Relaxed structures: WTiMo2S8

One point defect at a time was put into WTiMo2S8: H interstitial; Ar interstitial. The perfect cell has 36 atoms. Its lattice was held, and the atoms relaxed.

WTiMo2S8 (P-6m2), relaxed in r2SCAN+D3(BJ) (VASP):
{"group": "P-6m2", "cell": {"a": 3.204, "c": 24.517}, "sites": [["Mo", "2i", "2/3", "1/3", 0.2495], ["S", "2h", "1/3", "2/3", 0.1866], ["S", "2h", "1/3", "2/3", 0.3124], ["S", "2i", "2/3", "1/3", 0.0622], ["S", "2i", "2/3", "1/3", 0.4368], ["Ti", "1c", "1/3", "2/3", 0], ["W", "1d", "1/3", "2/3", 0.5]]}

A neutral H interstitial in WTiMo2S8 (P-6m2), 36-atom cell, relaxed in r2SCAN+D3(BJ) (VASP):
{"group": "P31m", "cell": {"a": 5.55, "c": 24.517}, "sites": [["H", "1a", 0, 0, 0.2471], ["Mo", "3c", 0, 0.3333, 0.7516], ["Mo", "3c", 0, 0.3352, 0.2476], ["S", "3c", 0, 0.3332, 0.0636], ["S", "3c", 0, 0.3332, 0.4367], ["S", "3c", 0, 0.3333, 0.9392], ["S", "3c", 0, 0.3333, 0.5631], ["S", "3c", 0, 0.6613, 0.1836], ["S", "3c", 0, 0.6616, 0.3113], ["S", "3c", 0, "2/3", 0.6887], ["S", "3c", 0, "2/3", 0.8145], ["Ti", "3c", 0, 0.6666, 0.001], ["W", "3c", 0, 0.6666, 0.4998]]}

A neutral H interstitial in WTiMo2S8 (P-6m2), 36-atom cell, relaxed in rev-vdW-DF2 (Quantum ESPRESSO):
{"group": "P31m", "cell": {"a": 5.55, "c": 24.537}, "sites": [["H", "1a", 0, 0, 0.2464], ["Mo", "3c", 0, 0.3333, 0.7517], ["Mo", "3c", 0, 0.3362, 0.2472], ["S", "3c", 0, 0.3332, 0.0647], ["S", "3c", 0, 0.3332, 0.4358], ["S", "3c", 0, 0.3333, 0.9394], ["S", "3c", 0, 0.3333, 0.5636], ["S", "3c", 0, 0.662, 0.1822], ["S", "3c", 0, 0.6626, 0.3118], ["S", "3c", 0, 0.6667, 0.6882], ["S", "3c", 0, "2/3", 0.8153], ["Ti", "3c", 0, 0.6666, 0.0016], ["W", "3c", 0, 0.6666, 0.4996]]}
